Relaxed structures: Ir8Li3ZnGe4

In Ir8Li3ZnGe4, every Zn atom was replaced by Mg, Cu or Hg. Each began in the structure of Ir8Li3ZnGe4, and the atoms and the lattice relaxed within its symmetry.

Ir8Li3ZnGe4 (I4/mmm), relaxed in r2SCAN:
{"group": "I4/mmm", "cell": {"a": 6.0, "c": 11.712}, "sites": [["Ge", "4d", 0, 0.5, 0.25], ["Ge", "4e", 0, 0, 0.2545], ["Ir", "16m", 0.2492, 0.2492, 0.1272], ["Li", "2b", 0, 0, 0.5], ["Li", "4c", 0, 0.5, 0], ["Zn", "2a", 0, 0, 0]]}

Ir8Li3ZnGe4 (I4/mmm), relaxed in r2SCAN+SOC:
{"group": "I4/mmm", "cell": {"a": 6.006, "c": 11.695}, "sites": [["Ge", "4d", 0, 0.5, 0.25], ["Ge", "4e", 0, 0, 0.2546], ["Ir", "16m", 0.2492, 0.2492, 0.127], ["Li", "2b", 0, 0, 0.5], ["Li", "4c", 0, 0.5, 0], ["Zn", "2a", 0, 0, 0]]}

Ir8Li3MgGe4 (I4/mmm), relaxed in PBEsol:
{"group": "I4/mmm", "cell": {"a": 6.002, "c": 11.716}, "sites": [["Ge", "4d", 0, 0.5, 0.25], ["Ge", "4e", 0, 0, 0.2466], ["Ir", "16m", 0.2458, 0.2458, 0.3725], ["Li", "2b", 0, 0, 0.5], ["Li", "4c", 0, 0.5, 0], ["Mg", "2a", 0, 0, 0]]}

Ir8Li3MgGe4 (I4/mmm), relaxed in r2SCAN+SOC:
{"group": "I4/mmm", "cell": {"a": 6.023, "c": 11.743}, "sites": [["Ge", "4d", 0, 0.5, 0.25], ["Ge", "4e", 0, 0, 0.2529], ["Ir", "16m", 0.2463, 0.2463, 0.1279], ["Li", "2a", 0, 0, 0], ["Li", "4c", 0, 0.5, 0], ["Mg", "2b", 0, 0, 0.5]]}

Ir8Li3MgGe4 (I4/mmm), relaxed in HSE06:
{"group": "I4/mmm", "cell": {"a": 5.992, "c": 11.742}, "sites": [["Ge", "4d", 0, 0.5, 0.25], ["Ge", "4e", 0, 0, 0.2476], ["Ir", "16m", 0.2467, 0.2467, 0.3716], ["Li", "2b", 0, 0, 0.5], ["Li", "4c", 0, 0.5, 0], ["Mg", "2a", 0, 0, 0]]}

Ir8Li3CuGe4 (I4/mmm), relaxed in PBEsol:
{"group": "I4/mmm", "cell": {"a": 5.972, "c": 11.62}, "sites": [["Cu", "2a", 0, 0, 0], ["Ge", "4d", 0, 0.5, 0.25], ["Ge", "4e", 0, 0, 0.2557], ["Ir", "16m", 0.2476, 0.2476, 0.1256], ["Li", "2b", 0, 0, 0.5], ["Li", "4c", 0, 0.5, 0]]}

Ir8Li3CuGe4 (I4/mmm), relaxed in r2SCAN+SOC:
{"group": "I4/mmm", "cell": {"a": 5.996, "c": 11.651}, "sites": [["Cu", "2a", 0, 0, 0], ["Ge", "4d", 0, 0.5, 0.25], ["Ge", "4e", 0, 0, 0.2563], ["Ir", "16m", 0.2474, 0.2474, 0.1262], ["Li", "2b", 0, 0, 0.5], ["Li", "4c", 0, 0.5, 0]]}

Ir8Li3CuGe4 (I4/mmm), relaxed in HSE06:
{"group": "I4/mmm", "cell": {"a": 5.964, "c": 11.652}, "sites": [["Cu", "2a", 0, 0, 0], ["Ge", "4d", 0, 0.5, 0.25], ["Ge", "4e", 0, 0, 0.2554], ["Ir", "16m", 0.2484, 0.2484, 0.1267], ["Li", "2b", 0, 0, 0.5], ["Li", "4c", 0, 0.5, 0]]}

Ir8Li3HgGe4 (I4/mmm), relaxed in PBEsol:
{"group": "I4/mmm", "cell": {"a": 6.022, "c": 12.115}, "sites": [["Ge", "4d", 0, 0.5, 0.25], ["Ge", "4e", 0, 0, 0.2476], ["Hg", "2b", 0, 0, 0.5], ["Ir", "16m", 0.2458, 0.2458, 0.1322], ["Li", "2a", 0, 0, 0], ["Li", "4c", 0, 0.5, 0]]}

Ir8Li3HgGe4 (I4/mmm), relaxed in r2SCAN+SOC:
{"group": "I4/mmm", "cell": {"a": 6.041, "c": 12.192}, "sites": [["Ge", "4d", 0, 0.5, 0.25], ["Ge", "4e", 0, 0, 0.2458], ["Hg", "2b", 0, 0, 0.5], ["Ir", "16m", 0.2468, 0.2468, 0.133], ["Li", "2a", 0, 0, 0], ["Li", "4c", 0, 0.5, 0]]}

Ir8Li3HgGe4 (I4/mmm), relaxed in HSE06:
{"group": "I4/mmm", "cell": {"a": 6.015, "c": 12.174}, "sites": [["Ge", "4d", 0, 0.5, 0.25], ["Ge", "4e", 0, 0, 0.2463], ["Hg", "2b", 0, 0, 0.5], ["Ir", "16m", 0.2465, 0.2465, 0.1337], ["Li", "2a", 0, 0, 0], ["Li", "4c", 0, 0.5, 0]]}
